Co11NiZn4C2 (I4mm)

This crystal was derived from Ni6Zn2C (P4/mmm) by replacing 91.7% of the Ni by Co in an ordered pattern.

How was it computed?
Structure relaxed by PBEsol in the program VASP. Relaxed separately: the machine-learned potential SevenNet-0.

Computing times, on virtual CPUs of a shared Intel Xeon server
Method | k-points | One run
PBEsol (VASP) | 6×6×6 | not given
SevenNet-0 | n/a | 1 s on 1 CPU
PBEsol+DMFT (w2dynamics) | 8×8×8 | 30 min on 16 CPUs
One run is the wall time to compute the 18-atom cell from scratch, at fixed geometry with those k-points, plus any analysis of its bands, orbitals and charges, which differs between methods. DMFT's k-points and times are for primitive cells, which can have fewer atoms, and one run covers its bands and all the iterations of its loop.

The formation energy's elemental references include diamond-cubic C. Bulk Co11NiZn4C2 was computed with parallel spins. At its relaxed geometry under PBEsol, one antiparallel start ends about 110 meV per magnetic atom higher, and no other order was tried.

Where are the atoms?
The crystal is tetragonal (I4mm). Its primitive cell in fractional coordinates:
a, b, c = 5.204, 5.204, 7.85 Å; α, β, γ = 109.36°, 109.36°, 90°
C 0.0021 0.0021 0.0041
C 0.5 0.5 0
Co 0.4979 0 0.4978
Co 0 0.4979 0.4978
Co 0 0 0.4978
Co 0.4979 0.4979 0.4978
Co 0.2503 0.7501 0.0004
Co 0.7501 0.2503 0.0004
Co 0.7501 0.7501 0.0004
Co 0.2503 0.2503 0.0004
Co 0.137 0.137 0.274
Co 0.6366 0.6366 0.2732
Co 0.3628 0.3628 0.7257
Ni 0.8664 0.8664 0.7328
Zn 0.1256 0.6256 0.2512
Zn 0.6256 0.1256 0.2512
Zn 0.3737 0.8737 0.7474
Zn 0.8737 0.3737 0.7474

What does the calculation predict?
Formation energy (eV/atom): PBEsol gives −0.012, SevenNet-0 gives −0.029
Spin moment per atom (μB): PBEsol gives 0.60
Volume per atom (Å³): PBEsol gives 10.43, SevenNet-0 gives 11.00
Bulk modulus (GPa): SevenNet-0 gives 189

It has no band gap in PBEsol, and the states at the Fermi level are mainly Co d. Dynamical mean-field theory (PBEsol+DMFT in w2dynamics; U = 7.3 eV and J = 0.88 eV on Co d; U = 8.5 eV and J = 0.93 eV on Ni d) describes the paramagnet at 600 K. Such results depend on U and J. The paramagnet is a Fermi liquid. It has a mass enhancement of 2.3 and unscreened d moments of up to 0.9 μB.

What is known of its stability?
At 0 K, SevenNet-0 finds no imaginary vibration in a supercell of 72 atoms. Its PBEsol energy of mixing from Ni6Zn2C and Co6Zn2C in the P4/mmm structure is +3 meV/atom.